Relaxed structures: Al3AsSb2

Biaxial strain was applied to Al3AsSb2 in the (001) plane. Positive strain is tensile. The atoms and the rest of the lattice relaxed, so that the only stress is the imposed one.

Al3AsSb2 (Imm2), +0.8% biaxial strain in the (001) plane, relaxed in LDA (VASP):
{"group": "Imm2", "cell": {"a": 4.257, "b": 12.759, "c": 5.907}, "sites": [["Al", "2a", 0, 0, 0.9763], ["Al", "4d", 0, 0.343, 0.012], ["As", "2b", 0, 0.5, 0.253], ["Sb", "4d", 0, 0.1654, 0.2484]]}

Al3AsSb2 (Imm2), +1.6% biaxial strain in the (001) plane, relaxed in LDA (VASP):
{"group": "Imm2", "cell": {"a": 4.291, "b": 12.86, "c": 5.856}, "sites": [["Al", "2a", 0, 0, 0.0237], ["Al", "4d", 0, 0.343, 0.988], ["As", "2b", 0, 0.5, 0.7469], ["Sb", "4d", 0, 0.1655, 0.7517]]}

Al3AsSb2 (Imm2), +2.4% biaxial strain in the (001) plane, relaxed in LDA (VASP):
{"group": "Imm2", "cell": {"a": 4.325, "b": 12.961, "c": 5.805}, "sites": [["Al", "2a", 0, 0, 0.0236], ["Al", "4d", 0, 0.3431, 0.9881], ["As", "2b", 0, 0.5, 0.7468], ["Sb", "4d", 0, 0.1656, 0.7517]]}

Al3AsSb2 (Imm2), +2.4% biaxial strain in the (001) plane, other dimensions held, relaxed in LDA (VASP):
{"group": "Imm2", "cell": {"a": 4.325, "b": 12.961, "c": 5.956}, "sites": [["Al", "2a", 0, 0, 0.9769], ["Al", "4d", 0, 0.3429, 0.0117], ["As", "2b", 0, 0.5, 0.2522], ["Sb", "4d", 0, 0.1655, 0.2487]]}
